Relaxed structures: VMn2Ge

Biaxial strain was applied to VMn2Ge in the (100) plane. Positive strain is tensile. Indices refer to the conventional cell of the ordered crystal (P4/mmm). The atoms and the rest of the lattice relaxed, so that the only stress is the imposed one.

VMn2Ge (P4/mmm), spin-polarized, relaxed in OFR2 (VASP):
{"group": "P4/mmm", "cell": {"a": 3.969, "c": 2.96}, "sites": [["Ge", "1c", 0.5, 0.5, 0], ["Mn", "2e", 0, 0.5, 0.5], ["V", "1a", 0, 0, 0]]}

VMn2Ge (P4/mmm), -2.4% biaxial strain in the (100) plane, spin-polarized, relaxed in PBEsol (VASP):
{"group": "Pmmm", "cell": {"a": 2.875, "b": 3.87, "c": 4.048}, "sites": [["Ge", "1g", 0, 0.5, 0.5], ["Mn", "1d", 0.5, 0, 0.5], ["Mn", "1f", 0.5, 0.5, 0], ["V", "1a", 0, 0, 0]]}

VMn2Ge (P4/mmm), -2.4% biaxial strain in the (100) plane, spin-polarized, relaxed in OFR2 (VASP):
{"group": "Pmmm", "cell": {"a": 2.889, "b": 3.874, "c": 4.042}, "sites": [["Ge", "1g", 0, 0.5, 0.5], ["Mn", "1d", 0.5, 0, 0.5], ["Mn", "1f", 0.5, 0.5, 0], ["V", "1a", 0, 0, 0]]}

VMn2Ge (P4/mmm), -1.2% biaxial strain in the (100) plane, spin-polarized, relaxed in PBEsol (VASP):
{"group": "Pmmm", "cell": {"a": 2.91, "b": 3.917, "c": 4.005}, "sites": [["Ge", "1g", 0, 0.5, 0.5], ["Mn", "1d", 0.5, 0, 0.5], ["Mn", "1f", 0.5, 0.5, 0], ["V", "1a", 0, 0, 0]]}

VMn2Ge (P4/mmm), -1.2% biaxial strain in the (100) plane, spin-polarized, relaxed in OFR2 (VASP):
{"group": "Pmmm", "cell": {"a": 2.924, "b": 3.922, "c": 4.005}, "sites": [["Ge", "1g", 0, 0.5, 0.5], ["Mn", "1d", 0.5, 0, 0.5], ["Mn", "1f", 0.5, 0.5, 0], ["V", "1a", 0, 0, 0]]}

VMn2Ge (P4/mmm), +1.2% biaxial strain in the (100) plane, spin-polarized, relaxed in PBEsol (VASP):
{"group": "Pmmm", "cell": {"a": 2.981, "b": 3.925, "c": 4.012}, "sites": [["Ge", "1g", 0, 0.5, 0.5], ["Mn", "1d", 0.5, 0, 0.5], ["Mn", "1f", 0.5, 0.5, 0], ["V", "1a", 0, 0, 0]]}

VMn2Ge (P4/mmm), +1.2% biaxial strain in the (100) plane, spin-polarized, relaxed in OFR2 (VASP) (doubtful):
{"group": "Pmmm", "cell": {"a": 2.995, "b": 3.934, "c": 4.017}, "sites": [["Ge", "1g", 0, 0.5, 0.5], ["Mn", "1d", 0.5, 0, 0.5], ["Mn", "1f", 0.5, 0.5, 0], ["V", "1a", 0, 0, 0]]}

VMn2Ge (P4/mmm), +2.4% biaxial strain in the (100) plane, spin-polarized, relaxed in PBEsol (VASP):
{"group": "Pmmm", "cell": {"a": 3.016, "b": 3.884, "c": 4.06}, "sites": [["Ge", "1g", 0, 0.5, 0.5], ["Mn", "1d", 0.5, 0, 0.5], ["Mn", "1f", 0.5, 0.5, 0], ["V", "1a", 0, 0, 0]]}

VMn2Ge (P4/mmm), +2.4% biaxial strain in the (100) plane, spin-polarized, relaxed in OFR2 (VASP) (doubtful):
{"group": "Pmmm", "cell": {"a": 3.031, "b": 3.9, "c": 4.065}, "sites": [["Ge", "1g", 0, 0.5, 0.5], ["Mn", "1d", 0.5, 0, 0.5], ["Mn", "1f", 0.5, 0.5, 0], ["V", "1a", 0, 0, 0]]}

VMn2Ge (P4/mmm), +2.4% biaxial strain in the (100) plane, other dimensions held, spin-polarized, relaxed in PBEsol (VASP):
{"group": "Pmmm", "cell": {"a": 3.016, "b": 3.965, "c": 4.06}, "sites": [["Ge", "1g", 0, 0.5, 0.5], ["Mn", "1d", 0.5, 0, 0.5], ["Mn", "1f", 0.5, 0.5, 0], ["V", "1a", 0, 0, 0]]}

VMn2Ge (P4/mmm), +2.4% biaxial strain in the (100) plane, other dimensions held, spin-polarized, relaxed in OFR2 (VASP) (doubtful):
{"group": "Pmmm", "cell": {"a": 3.031, "b": 3.969, "c": 4.065}, "sites": [["Ge", "1g", 0, 0.5, 0.5], ["Mn", "1d", 0.5, 0, 0.5], ["Mn", "1f", 0.5, 0.5, 0], ["V", "1a", 0, 0, 0]]}
